Relaxed structures: Cd6S3SeTe2

Biaxial strain was applied to Cd6S3SeTe2 in the (0001) plane. Positive strain is tensile. The atoms and the rest of the lattice relaxed, so that the only stress is the imposed one.

Cd6S3SeTe2 (P3m1), relaxed in PBE (VASP):
{"group": "P3m1", "cell": {"a": 4.387, "c": 21.548}, "sites": [["Cd", "1a", 0, 0, 0.1658], ["Cd", "1a", 0, 0, 0.5067], ["Cd", "1a", 0, 0, 0.8257], ["Cd", "1c", "2/3", "1/3", 0.0133], ["Cd", "1c", "2/3", "1/3", 0.3189], ["Cd", "1c", "2/3", "1/3", 0.6724], ["S", "1a", 0, 0, 0.2854], ["S", "1c", "2/3", "1/3", 0.1323], ["S", "1c", "2/3", "1/3", 0.7919], ["Se", "1a", 0, 0, 0.6308], ["Te", "1a", 0, 0, 0.9587], ["Te", "1c", "2/3", "1/3", 0.4521]]}

Cd6S3SeTe2 (P3m1), +1.5% biaxial strain in the (0001) plane, relaxed in PBE (VASP):
{"group": "P3m1", "cell": {"a": 4.453, "c": 21.271}, "sites": [["Cd", "1a", 0, 0, 0.1652], ["Cd", "1a", 0, 0, 0.5055], ["Cd", "1a", 0, 0, 0.8249], ["Cd", "1c", "2/3", "1/3", 0.0125], ["Cd", "1c", "2/3", "1/3", 0.318], ["Cd", "1c", "2/3", "1/3", 0.6714], ["S", "1a", 0, 0, 0.2862], ["S", "1c", "2/3", "1/3", 0.1333], ["S", "1c", "2/3", "1/3", 0.7926], ["Se", "1a", 0, 0, 0.6317], ["Te", "1a", 0, 0, 0.9598], ["Te", "1c", "2/3", "1/3", 0.453]]}

Cd6S3SeTe2 (P3m1), +3% biaxial strain in the (0001) plane, relaxed in PBE (VASP):
{"group": "P3m1", "cell": {"a": 4.519, "c": 21.006}, "sites": [["Cd", "1a", 0, 0, 0.1646], ["Cd", "1a", 0, 0, 0.5045], ["Cd", "1a", 0, 0, 0.8239], ["Cd", "1c", "2/3", "1/3", 0.0116], ["Cd", "1c", "2/3", "1/3", 0.3171], ["Cd", "1c", "2/3", "1/3", 0.6706], ["S", "1a", 0, 0, 0.287], ["S", "1c", "2/3", "1/3", 0.1342], ["S", "1c", "2/3", "1/3", 0.7933], ["Se", "1a", 0, 0, 0.6326], ["Te", "1a", 0, 0, 0.9607], ["Te", "1c", "2/3", "1/3", 0.4539]]}

Cd6S3SeTe2 (P3m1), +4.5% biaxial strain in the (0001) plane, relaxed in PBE (VASP):
{"group": "P3m1", "cell": {"a": 4.584, "c": 20.733}, "sites": [["Cd", "1a", 0, 0, 0.1639], ["Cd", "1a", 0, 0, 0.5035], ["Cd", "1a", 0, 0, 0.823], ["Cd", "1c", "2/3", "1/3", 0.0107], ["Cd", "1c", "2/3", "1/3", 0.3158], ["Cd", "1c", "2/3", "1/3", 0.67], ["S", "1a", 0, 0, 0.2877], ["S", "1c", "2/3", "1/3", 0.1351], ["S", "1c", "2/3", "1/3", 0.7942], ["Se", "1a", 0, 0, 0.6337], ["Te", "1a", 0, 0, 0.9617], ["Te", "1c", "2/3", "1/3", 0.4547]]}

Cd6S3SeTe2 (P3m1), +4.5% biaxial strain in the (0001) plane, other dimensions held, relaxed in PBE (VASP):
{"group": "P3m1", "cell": {"a": 4.584, "c": 21.546}, "sites": [["Cd", "1a", 0, 0, 0.1654], ["Cd", "1a", 0, 0, 0.5048], ["Cd", "1a", 0, 0, 0.825], ["Cd", "1c", "2/3", "1/3", 0.0116], ["Cd", "1c", "2/3", "1/3", 0.3184], ["Cd", "1c", "2/3", "1/3", 0.6711], ["S", "1a", 0, 0, 0.2862], ["S", "1c", "2/3", "1/3", 0.1327], ["S", "1c", "2/3", "1/3", 0.7922], ["Se", "1a", 0, 0, 0.6317], ["Te", "1a", 0, 0, 0.9607], ["Te", "1c", "2/3", "1/3", 0.4542]]}
